Eu2MgSi2O7 (P-421m)

The starting structure is Materials Project mp-982662.

Method
VASP relaxed the atoms and the lattice in PBE+U, with PBE PAW potentials (O, Mg, Si, Eu), a 520 eV cutoff, Gaussian smearing of 0.05 eV, U = 6 eV on Eu f and 3×3×5 k-points along the computed cell's own vectors. The spins are collinear and spin–orbit coupling is left out, so no moment has an orbital part. An atom's moment is the part within a sphere round it, so the atoms' moments needn't add up to the cell's. In a test, a search of spin orders like the one below ended with antiparallel spins for three in four known antiferromagnets, and with parallel ones for seven in eight ferromagnets.

Computing times, on virtual CPUs of a shared server
Method | k-points | Work | Runs | Total CPU time
PBE+U (VASP) | 3×3×5 | 1 cell of 24 atoms, relaxed | 4 | 3 h
A total includes any relaxation, mostly from another method's geometry, and further runs for band edges, spin states, other properties or references, whose cells and meshes can differ.

The PBE+U formation energy is against the pure elements, each relaxed by the same method. It includes the fitted corrections of Wang et al. (2021) that the Materials Project uses: −0.687 eV for each O. In a test on known compounds, such values lay typically 0.05 eV per atom from measured enthalpies, and over 0.18 in one case of ten. It doesn't show whether the crystal is stable against other compounds.

Structure
The crystal is tetragonal (P-421m). Its 24-atom cell in JSON:
{"lattice_angstrom": [[8.0917, 0.0, 0.0], [0.0, 8.0917, 0.0], [0.0, 0.0, 5.2336]], "species": ["O", "O", "O", "O", "O", "O", "O", "O", "O", "O", "O", "O", "O", "O", "Mg", "Mg", "Si", "Si", "Si", "Si", "Eu", "Eu", "Eu", "Eu"], "fractional": [[0.0, 0.5, 0.1614], [0.0796, 0.8104, 0.1974], [0.3104, 0.5796, 0.1974], [0.6896, 0.4204, 0.1974], [0.9204, 0.1896, 0.1974], [0.3591, 0.1409, 0.2543], [0.6409, 0.8591, 0.2543], [0.1409, 0.6409, 0.7457], [0.8591, 0.3591, 0.7457], [0.1896, 0.0796, 0.8026], [0.4204, 0.3104, 0.8026], [0.5796, 0.6896, 0.8026], [0.8104, 0.9204, 0.8026], [0.5, 0.0, 0.8386], [0.0, 0.0, 0.0], [0.5, 0.5, 0.0], [0.139, 0.639, 0.0555], [0.861, 0.361, 0.0555], [0.361, 0.139, 0.9445], [0.639, 0.861, 0.9445], [0.3344, 0.8344, 0.4912], [0.6656, 0.1656, 0.4912], [0.1656, 0.3344, 0.5088], [0.8344, 0.6656, 0.5088]]}

Spin moments in μB, in the same order of atoms:
PBE+U: −0.01 −0.01 −0.01 −0.01 −0.01 −0.02 −0.02 −0.02 −0.02 −0.01 −0.01 −0.01 −0.01 −0.01 0.00 0.00 0.00 0.00 0.00 0.00 6.74 6.74 6.74 6.74

Results
Property | Method and value
Net spin moment of the 24-atom cell | PBE+U gives 28.00 μB
Formation energy | PBE+U gives −3.373 eV/atom
Volume | PBE+U gives 14.28 Å³ per atom

In PBE+U the state given has parallel spins, and a gap at the computed k-points. Its spins started with sizes of 7 μB on Eu. The crystal was first relaxed from a start with parallel spins, and two other patterns of signs were then tried at that geometry. The first state is the one given. The nearest other had antiparallel spins that cancel, and lay within 1 meV per atom of Eu of it, above or below. So small a difference leaves the true order open. The relaxation kept the symmetry of the atoms and their starting spins. Any distortions of under 0.02 Å were then averaged out.

Experiment
The measured lattice constant a is 8.0138 Å at 295 K (Endo, 2018; one of 2 reports), while PBE+U gives 8.092 Å. The measured lattice constant c is 5.1711 Å at 295 K (Endo, 2018; one of 2 reports), while PBE+U gives 5.234 Å. The measured saturation moment per atom is 1.1 μB at 2 K (Endo, 2018; it includes the orbital moment), while PBE+U gives 1.17 μB.